Relaxed structures: Ti4AlAsN2

One point defect at a time was put into Ti4AlAsN2: N vacancy; Al-on-Ti antisite (site 1 of 2); Al interstitial. The perfect cell has 32 atoms. Its lattice was held, and the atoms relaxed.

Ti4AlAsN2 (P-6m2), relaxed in PBEsol (Quantum ESPRESSO):
{"group": "P-6m2", "cell": {"a": 3.058, "c": 12.593}, "sites": [["Al", "1a", 0, 0, 0], ["As", "1d", "1/3", "2/3", 0.5], ["N", "2i", "2/3", "1/3", 0.2618], ["Ti", "2g", 0, 0, 0.352], ["Ti", "2h", "1/3", "2/3", 0.1754]]}

A neutral N vacancy in Ti4AlAsN2 (P-6m2), 32-atom cell, relaxed in r2SCAN (VASP):
{"group": "P3m1", "cell": {"a": 6.173, "c": 12.639}, "sites": [["Al", "1c", "2/3", "1/3", 0.9991], ["Al", "3d", 0.1672, 0.3344, 0.0001], ["As", "1b", "1/3", "2/3", 0.4985], ["As", "3d", 0.3326, 0.1663, 0.5006], ["N", "1a", 0, 0, 0.7376], ["N", "3d", 0.0008, 0.5004, 0.263], ["N", "3d", 0.5001, 0.0002, 0.7375], ["Ti", "1b", "1/3", "2/3", 0.1756], ["Ti", "1b", "1/3", "2/3", 0.8236], ["Ti", "1c", "2/3", "1/3", 0.3526], ["Ti", "1c", "2/3", "1/3", 0.6486], ["Ti", "3d", 0.166, 0.3321, 0.6471], ["Ti", "3d", 0.1709, 0.3418, 0.3541], ["Ti", "3d", 0.3329, 0.1665, 0.8255], ["Ti", "3d", 0.3453, 0.1726, 0.173]]}

A neutral N vacancy in Ti4AlAsN2 (P-6m2), 32-atom cell, relaxed in PBEsol (Quantum ESPRESSO):
{"group": "P3m1", "cell": {"a": 6.116, "c": 12.593}, "sites": [["Al", "1a", 0, 0, 0.9991], ["Al", "3d", 0.5, 0.0001, 0.0001], ["As", "1c", "2/3", "1/3", 0.4988], ["As", "3d", 0.1669, 0.3338, 0.5003], ["N", "1b", "1/3", "2/3", 0.7387], ["N", "3d", 0.3331, 0.1666, 0.7387], ["N", "3d", 0.3343, 0.1671, 0.2617], ["Ti", "1a", 0, 0, 0.3502], ["Ti", "1a", 0, 0, 0.6505], ["Ti", "1c", "2/3", "1/3", 0.1754], ["Ti", "1c", "2/3", "1/3", 0.8237], ["Ti", "3d", 0.0008, 0.5004, 0.6487], ["Ti", "3d", 0.161, 0.3221, 0.173], ["Ti", "3d", 0.167, 0.3339, 0.8252], ["Ti", "3d", 0.5047, 0.0093, 0.353]]}

A neutral Al-on-Ti antisite (site 1 of 2) in Ti4AlAsN2 (P-6m2), 32-atom cell, relaxed in r2SCAN (VASP):
{"group": "P3m1", "cell": {"a": 6.173, "c": 12.639}, "sites": [["Al", "1a", 0, 0, 0.0002], ["Al", "1a", 0, 0, 0.3465], ["Al", "3d", 0.5012, 0.0023, 0.0003], ["As", "1c", "2/3", "1/3", 0.4979], ["As", "3d", 0.1649, 0.3298, 0.5004], ["N", "1b", "1/3", "2/3", 0.2634], ["N", "1b", "1/3", "2/3", 0.7371], ["N", "3d", 0.3201, 0.16, 0.2665], ["N", "3d", 0.3344, 0.1672, 0.7368], ["Ti", "1a", 0, 0, 0.6475], ["Ti", "1c", "2/3", "1/3", 0.1765], ["Ti", "1c", "2/3", "1/3", 0.8249], ["Ti", "3d", 0.0004, 0.5002, 0.3529], ["Ti", "3d", 0.0008, 0.5004, 0.6463], ["Ti", "3d", 0.1668, 0.3335, 0.8253], ["Ti", "3d", 0.1682, 0.3363, 0.1736]]}

A neutral Al-on-Ti antisite (site 1 of 2) in Ti4AlAsN2 (P-6m2), 32-atom cell, relaxed in PBEsol (Quantum ESPRESSO):
{"group": "P3m1", "cell": {"a": 6.116, "c": 12.593}, "sites": [["Al", "1a", 0, 0, 0.0001], ["Al", "1a", 0, 0, 0.3459], ["Al", "3d", 0.501, 0.002, 0.0002], ["As", "1c", "2/3", "1/3", 0.4979], ["As", "3d", 0.1654, 0.3308, 0.5007], ["N", "1b", "1/3", "2/3", 0.2622], ["N", "1b", "1/3", "2/3", 0.7383], ["N", "3d", 0.3223, 0.1611, 0.2645], ["N", "3d", 0.3343, 0.1671, 0.7381], ["Ti", "1a", 0, 0, 0.6489], ["Ti", "1c", "2/3", "1/3", 0.1769], ["Ti", "1c", "2/3", "1/3", 0.8247], ["Ti", "3d", 0.0003, 0.5002, 0.6482], ["Ti", "3d", 0.0006, 0.5003, 0.3512], ["Ti", "3d", 0.1668, 0.3335, 0.825], ["Ti", "3d", 0.1681, 0.3363, 0.1739]]}

A neutral Al interstitial in Ti4AlAsN2 (P-6m2), 32-atom cell, relaxed in r2SCAN (VASP):
{"group": "P-6", "cell": {"a": 6.173, "c": 12.639}, "sites": [["Al", "1a", 0, 0, 0], ["Al", "1e", "2/3", "1/3", 0], ["Al", "3j", 0.1066, 0.6748, 0], ["As", "1d", "1/3", "2/3", 0.5], ["As", "3k", 0.3336, 0.1666, 0.5], ["N", "2g", 0, 0, 0.2641], ["N", "6l", 0.4997, 0.4961, 0.264], ["Ti", "2h", "1/3", "2/3", 0.1839], ["Ti", "2i", "2/3", "1/3", 0.352], ["Ti", "6l", 0.1654, 0.8336, 0.3538], ["Ti", "6l", 0.3327, 0.1579, 0.1706]]}

A neutral Al interstitial in Ti4AlAsN2 (P-6m2), 32-atom cell, relaxed in PBEsol (Quantum ESPRESSO):
{"group": "P-6", "cell": {"a": 6.116, "c": 12.593}, "sites": [["Al", "1a", 0, 0, 0], ["Al", "1e", "2/3", "1/3", 0], ["Al", "3j", 0.105, 0.6732, 0], ["As", "1d", "1/3", "2/3", 0.5], ["As", "3k", 0.3334, 0.1665, 0.5], ["N", "2g", 0, 0, 0.2628], ["N", "6l", 0.4995, 0.496, 0.2631], ["Ti", "2h", "1/3", "2/3", 0.1836], ["Ti", "2i", "2/3", "1/3", 0.3509], ["Ti", "6l", 0.1657, 0.8339, 0.3522], ["Ti", "6l", 0.333, 0.159, 0.1718]]}
